Relaxed structures: SrClBr

Biaxial strain was applied to SrClBr in the (11-20) plane. Positive strain is tensile. Indices refer to the conventional cell of the ordered crystal (R-3m). The atoms and the rest of the lattice relaxed, so that the only stress is the imposed one.

SrClBr (R-3m), relaxed in r2SCAN (our DFT code):
{"group": "R-3m", "cell": {"a": 5.067, "c": 25.301}, "sites": [["Br", "6c", 0, 0, 0.3767], ["Cl", "6c", 0, 0, 0.1274], ["Sr", "6c", 0, 0, 0.2448]]}

SrClBr (R-3m), -1% biaxial strain in the (11-20) plane, relaxed in r2SCAN (our DFT code):
{"group": "C2/m", "cell": {"a": 8.688, "b": 5.12, "c": 8.839, "beta": 109.13}, "sites": [["Br", "4i", 0.1246, 0.5, 0.8697], ["Cl", "4i", 0.1279, 0, 0.381], ["Sr", "4i", 0.2444, 0, 0.7351]]}

SrClBr (R-3m), -1% biaxial strain in the (11-20) plane, relaxed in PBEsol (our DFT code):
{"group": "C2/m", "cell": {"a": 8.581, "b": 5.057, "c": 8.709, "beta": 109.17}, "sites": [["Br", "4i", 0.125, 0.5, 0.8707], ["Cl", "4i", 0.1276, 0, 0.38], ["Sr", "4i", 0.2445, 0, 0.7352]]}

SrClBr (R-3m), -1% biaxial strain in the (11-20) plane, relaxed in LDA (VASP):
{"group": "C2/m", "cell": {"a": 8.465, "b": 4.991, "c": 8.575, "beta": 109.21}, "sites": [["Br", "4i", 0.1254, 0.5, 0.8712], ["Cl", "4i", 0.1275, 0, 0.379], ["Sr", "4i", 0.2448, 0, 0.7355]]}

SrClBr (R-3m), -0.5% biaxial strain in the (11-20) plane, relaxed in r2SCAN (our DFT code):
{"group": "C2/m", "cell": {"a": 8.732, "b": 5.093, "c": 8.883, "beta": 109.13}, "sites": [["Br", "4i", 0.1239, 0.5, 0.8698], ["Cl", "4i", 0.1276, 0, 0.3816], ["Sr", "4i", 0.2446, 0, 0.7347]]}

SrClBr (R-3m), -0.5% biaxial strain in the (11-20) plane, relaxed in PBEsol (our DFT code):
{"group": "C2/m", "cell": {"a": 8.624, "b": 5.031, "c": 8.753, "beta": 109.17}, "sites": [["Br", "4i", 0.1243, 0.5, 0.8708], ["Cl", "4i", 0.1273, 0, 0.3805], ["Sr", "4i", 0.2447, 0, 0.7348]]}

SrClBr (R-3m), -0.5% biaxial strain in the (11-20) plane, relaxed in LDA (VASP):
{"group": "C2/m", "cell": {"a": 8.508, "b": 4.964, "c": 8.618, "beta": 109.21}, "sites": [["Br", "4i", 0.1247, 0.5, 0.8715], ["Cl", "4i", 0.1271, 0, 0.3796], ["Sr", "4i", 0.2449, 0, 0.7352]]}

SrClBr (R-3m), +0.5% biaxial strain in the (11-20) plane, relaxed in r2SCAN (our DFT code):
{"group": "C2/m", "cell": {"a": 8.819, "b": 5.04, "c": 8.972, "beta": 109.13}, "sites": [["Br", "4i", 0.1226, 0.5, 0.8698], ["Cl", "4i", 0.1271, 0, 0.3826], ["Sr", "4i", 0.245, 0, 0.7339]]}

SrClBr (R-3m), +0.5% biaxial strain in the (11-20) plane, relaxed in PBEsol (our DFT code):
{"group": "C2/m", "cell": {"a": 8.711, "b": 4.977, "c": 8.841, "beta": 109.17}, "sites": [["Br", "4i", 0.1229, 0.5, 0.8709], ["Cl", "4i", 0.1267, 0, 0.3817], ["Sr", "4i", 0.245, 0, 0.7341]]}

SrClBr (R-3m), +0.5% biaxial strain in the (11-20) plane, relaxed in LDA (VASP):
{"group": "C2/m", "cell": {"a": 8.594, "b": 4.91, "c": 8.705, "beta": 109.21}, "sites": [["Br", "4i", 0.1232, 0.5, 0.8719], ["Cl", "4i", 0.1264, 0, 0.3809], ["Sr", "4i", 0.2451, 0, 0.7346]]}

SrClBr (R-3m), +1% biaxial strain in the (11-20) plane, relaxed in r2SCAN (our DFT code):
{"group": "C2/m", "cell": {"a": 8.863, "b": 5.014, "c": 9.017, "beta": 109.13}, "sites": [["Br", "4i", 0.122, 0.5, 0.8697], ["Cl", "4i", 0.1268, 0, 0.3832], ["Sr", "4i", 0.2452, 0, 0.7335]]}

SrClBr (R-3m), +1% biaxial strain in the (11-20) plane, relaxed in PBEsol (our DFT code):
{"group": "C2/m", "cell": {"a": 8.754, "b": 4.951, "c": 8.885, "beta": 109.17}, "sites": [["Br", "4i", 0.1223, 0.5, 0.8709], ["Cl", "4i", 0.1265, 0, 0.3823], ["Sr", "4i", 0.2452, 0, 0.7337]]}

SrClBr (R-3m), +1% biaxial strain in the (11-20) plane, relaxed in LDA (VASP):
{"group": "C2/m", "cell": {"a": 8.637, "b": 4.883, "c": 8.748, "beta": 109.21}, "sites": [["Br", "4i", 0.1224, 0.5, 0.8721], ["Cl", "4i", 0.126, 0, 0.3816], ["Sr", "4i", 0.2453, 0, 0.7343]]}

SrClBr (R-3m), +1% biaxial strain in the (11-20) plane, other dimensions held, relaxed in r2SCAN (our DFT code):
{"group": "C2/m", "cell": {"a": 8.863, "b": 5.066, "c": 9.017, "beta": 109.13}, "sites": [["Br", "4i", 0.1224, 0.5, 0.869], ["Cl", "4i", 0.1273, 0, 0.383], ["Sr", "4i", 0.2448, 0, 0.7334]]}

SrClBr (R-3m), +1% biaxial strain in the (11-20) plane, other dimensions held, relaxed in PBEsol (our DFT code):
{"group": "C2/m", "cell": {"a": 8.754, "b": 5.004, "c": 8.885, "beta": 109.17}, "sites": [["Br", "4i", 0.1228, 0.5, 0.8702], ["Cl", "4i", 0.1269, 0, 0.382], ["Sr", "4i", 0.2449, 0, 0.7337]]}

SrClBr (R-3m), +1% biaxial strain in the (11-20) plane, other dimensions held, relaxed in LDA (VASP):
{"group": "C2/m", "cell": {"a": 8.637, "b": 4.937, "c": 8.748, "beta": 109.21}, "sites": [["Br", "4i", 0.123, 0.5, 0.8713], ["Cl", "4i", 0.1265, 0, 0.3812], ["Sr", "4i", 0.245, 0, 0.7344]]}
